Relaxed structures: Mn2NiAu

Films of Mn2NiAu with (110) faces were cut to different thicknesses. Each has the bulk's composition, and bare surfaces. Indices refer to the conventional cell of the ordered crystal (P4/mmm). The in-plane lattice was held at the bulk's, and all atoms relaxed.

Mn2NiAu (P4/mmm), spin-polarized, relaxed in PBE (VASP):
{"group": "P4/mmm", "cell": {"a": 2.922, "c": 6.788}, "sites": [["Au", "1b", 0, 0, 0.5], ["Mn", "2h", 0.5, 0.5, 0.2197], ["Ni", "1a", 0, 0, 0]]}

The (110) surface of Mn2NiAu (P4/mmm), 4.2 Å film, spin-polarized, relaxed in PBE (VASP):
8
Lattice="6.7847 0 0 0 4.1366 0 0 0 15.084" pbc="T T F"
Mn 1.51 0 6.471
Mn 5.275 0 6.471
Au 3.392 2.068 6.492
Ni 0 2.068 6.723
Ni 0 0 8.361
Au 3.392 0 8.592
Mn 1.51 2.068 8.613
Mn 5.275 2.068 8.613

The (110) surface of Mn2NiAu (P4/mmm), 6.3 Å film, spin-polarized, relaxed in PBE (VASP):
12
Lattice="6.7847 0 0 0 4.1366 0 0 0 17.168" pbc="T T F"
Mn 1.464 0 6.48
Mn 5.321 0 6.48
Au 3.392 2.068 6.491
Ni 0 2.068 6.731
Ni 0 0 8.584
Au 3.392 0 8.584
Mn 1.532 2.068 8.584
Mn 5.253 2.068 8.584
Ni 0 2.068 10.437
Mn 1.464 0 10.688
Mn 5.321 0 10.688
Au 3.392 2.068 10.677

The (110) surface of Mn2NiAu (P4/mmm), 8.3 Å film, spin-polarized, relaxed in PBE (VASP):
16
Lattice="6.7847 0 0 0 4.1366 0 0 0 19.2519" pbc="T T F"
Mn 1.468 0 6.49
Mn 5.317 0 6.49
Au 3.392 2.068 6.52
Ni 0 2.068 6.748
Ni 0 0 8.613
Au 3.392 0 8.579
Mn 1.517 2.068 8.595
Mn 5.267 2.068 8.595
Ni 0 2.068 10.639
Mn 1.517 0 10.657
Mn 5.267 0 10.657
Au 3.392 2.068 10.673
Ni 0 0 12.504
Au 3.392 0 12.732
Mn 1.468 2.068 12.762
Mn 5.317 2.068 12.762
